Al8P5Sb3 (Amm2)

The starting structure is that of AlP (F-43m), with 3/8 of the P replaced by Sb in one ordered arrangement.

Method
HSE06: hybrid DFT (our DFT code), gave the structure
r2SCAN: meta-GGA DFT (our DFT code), relaxed for itself
PET-OMat-S: machine-learned potential, relaxed for itself

Computing times, on virtual CPUs of a shared AMD EPYC server
Method | k-points | One run
HSE06 (our DFT code) | 4×2×2 | 1.8 min on 1 CPU
r2SCAN (our DFT code) | 6×3×3 | 83 s on 1 CPU
mTASK (VASP) | 6×3×3 | not given
mBJ (VASP) | 6×3×3 | not given
DD-r2SCANH (our DFT code) | 3×2×2 | 1.7 min on 1 CPU
PET-OMat-S | n/a | under 1 s on 1 CPU
One run is the wall time to compute the 16-atom cell from scratch, at fixed geometry with those k-points, plus any analysis of its bands, orbitals and charges, which differs between methods. One run of DD-r2SCANH (our DFT code) leaves out the run for its permittivity. Semilocal runs correct the energies, forces and stresses of HSE06 (our DFT code) for a coarse k-mesh, and a single run's time leaves them out.

Spin-orbit coupling is left out of the properties listed below, though the crystal holds Sb. The formation energy's elemental references include orthorhombic P. The HSE06 k-mesh is coarse, which can put its gap about 0.05 eV off.

Structure
data_Al8P5Sb3
_symmetry_space_group_name_H-M 'Amm2'
_symmetry_Int_Tables_number 38
_cell_length_a 4.052
_cell_length_b 8.114
_cell_length_c 22.866
_cell_angle_alpha 90
_cell_angle_beta 90
_cell_angle_gamma 90
loop_
_atom_site_label
_atom_site_fract_x
_atom_site_fract_y
_atom_site_fract_z
Al1 0 0 0.012
Al2 0.5 0.2324 0.1339
Al3 0 0 0.7449
Al4 0.5 0.2562 0.3623
Al5 0 0 0.4987
Al6 0 0 0.2512
P1 0.5 0 0.0703
P2 0 0.2423 0.1912
P3 0.5 0 0.802
P4 0.5 0 0.3083
Sb1 0 0.2612 0.4341
Sb2 0.5 0 0.5695

Properties
Property | Method and value
Band gap (eV) | HSE06 gives 1.28, r2SCAN gives 0.98
Formation energy (eV/atom) | HSE06 gives −0.505, r2SCAN gives −0.503, PET-OMat-S gives −0.391
Volume per atom (Å³) | HSE06 gives 23.49, r2SCAN gives 23.56, PET-OMat-S gives 23.99
Bulk modulus (GPa) | HSE06 gives 75, r2SCAN gives 74, PET-OMat-S gives 66

In HSE06 the gap is indirect. PBEsol in our DFT code disagrees on the band gap, giving 0.58 eV. LDA in the program VASP disagrees on the band gap, giving 0.61 eV.

Stability
At 0 K, PBEsol in our DFT code finds no imaginary vibration at the zone centre.